Ga2Al2B3N7 (R3m)

Ga2Al2B3N7 was derived from Ga2Al2B3P7 (R3m; itself made from GaP by substitution) by replacing P by N.

VASP relaxed the cell in r2SCAN, with PBE PAW potentials (B, N, Al, Ga_d), a 520 eV cutoff, Gaussian smearing of 0.1 eV. A copy was also relaxed with PBEsol (VASP) and the machine-learned potential MACE-MPA-0.

Computing times, on virtual CPUs of a shared Intel Xeon server
Method | k-points | One run
r2SCAN (VASP) | 10×10×10 | 2.4 min on 8 CPUs
PBEsol (VASP) | 10×10×10 | 1.9 min on 4 CPUs
MACE-MPA-0 | n/a | under 1 s on 1 CPU
One run is the wall time to compute the 14-atom cell from scratch, at fixed geometry with those k-points, plus any analysis of its bands, orbitals and charges, which differs between methods.

The crystal is trigonal (R3m). Its primitive cell in fractional coordinates:
a, b, c = 2.914, 2.914, 16.789 Å; α, β, γ = 94.98°, 94.98°, 60°
B 0.2775 0.2775 0.8326
B 0.57 0.57 0.7101
B 0.8623 0.8623 0.5869
Al 0.992 0.992 0.9759
Al 0.1513 0.1513 0.454
N 0.9546 0.9546 0.8638
N 0.2471 0.2471 0.7414
N 0.5397 0.5397 0.6191
N 0.832 0.832 0.4961
N 0.1146 0.1146 0.3437
N 0.3936 0.3936 0.1809
N 0.6727 0.6727 0.018
Ga 0.4316 0.4316 0.2947
Ga 0.7109 0.7109 0.1327

Al has 4 N at 1.82 to 1.87 Å; Ga has 4 N at 1.87 to 1.91 Å; B has 4 N at 1.52 to 1.77 Å.

At 0 K, MACE-MPA-0 finds no imaginary vibration in a supercell of 56 atoms.

Property | r2SCAN | PBEsol | MACE-MPA-0
Band gap (eV) | 3.22 | 2.55 | n/a
Formation energy (eV/atom) | −0.887 | −0.842 | −0.729
Volume per atom (Å³) | 8.77 | 8.74 | 8.75
Bulk modulus (GPa) | n/a | n/a | 237
Harmonic-mean electron mass (m_e) | 0.447 | 0.431 | n/a
Harmonic-mean hole mass (m_e) | 0.69 | 0.69 | n/a

In r2SCAN the gap is indirect; the valence edge is mainly N p.